Crystal record: Pb5Sn2S7 (C2/m)

The starting structure is that of PbS (Fm-3m), with 2/7 of the Pb replaced by Sn in one ordered arrangement.

How was it computed?
VASP relaxed the cell in r2SCAN, with PBE PAW potentials (S, Sn_d, Pb_d), a 450 eV cutoff, Gaussian smearing of 0.02 eV. That geometry also served for the hybrid HSE06 (VASP). A copy was also relaxed with PBEsol (VASP).

Computing times, on virtual CPUs of a shared Intel Xeon server
Method | k-points | One run
r2SCAN (VASP) | 5×5×3 | not given
r2SCAN (GPAW) | 5×5×3 | 17 min on 8 CPUs
PBEsol (VASP) | 5×5×3 | not given
r2SCAN+rVV10 (VASP) | 5×5×3 | not given
HSE06 (VASP) | 3×3×2 | not given
One run is the wall time to compute the 14-atom cell from scratch, at fixed geometry with those k-points, plus any analysis of its bands, orbitals and charges, which differs between methods.

Spin-orbit coupling is left out of the properties listed below, though the crystal holds Pb. The formation energy's elemental references include the S8 molecule.

Where are the atoms?
The crystal is monoclinic (C2/m). Its primitive cell in POSCAR format:
Pb5Sn2S7
1.0
6.63 -2.965 -0.0002
6.63 2.965 -0.0002
-1.3263 0 9.2857
S Sn Pb
7 2 5
Direct
0.2138 0.2138 0.149
0.9306 0.9306 0.2911
0.6474 0.6474 0.4302
0.3526 0.3526 0.5698
0.0694 0.0694 0.7089
0.7862 0.7862 0.851
0.5 0.5 0
0.1441 0.1441 0.4295
0.8559 0.8559 0.5705
0.4299 0.4299 0.2874
0.5701 0.5701 0.7126
0.2838 0.2838 0.8558
0 0 0
0.7162 0.7162 0.1442

What does the calculation predict?
Band gap (eV): r2SCAN gives 0.27, HSE06 gives 0.45, PBEsol gives 0.00
Formation energy (eV/atom): r2SCAN gives −0.593, PBEsol gives −0.522
Volume per atom (Å³): r2SCAN gives 26.08, PBEsol gives 25.15

The r2SCAN gap is so narrow that the bands may be crossed or inverted. GAM in the program VASP disagrees on the volume per atom, giving 28.95 Å³.

What is known of its stability?
At 0 K, the machine-learned potential PET-OMAD-S finds it unstable, with imaginary vibration at the zone centre (down to 59i cm⁻¹).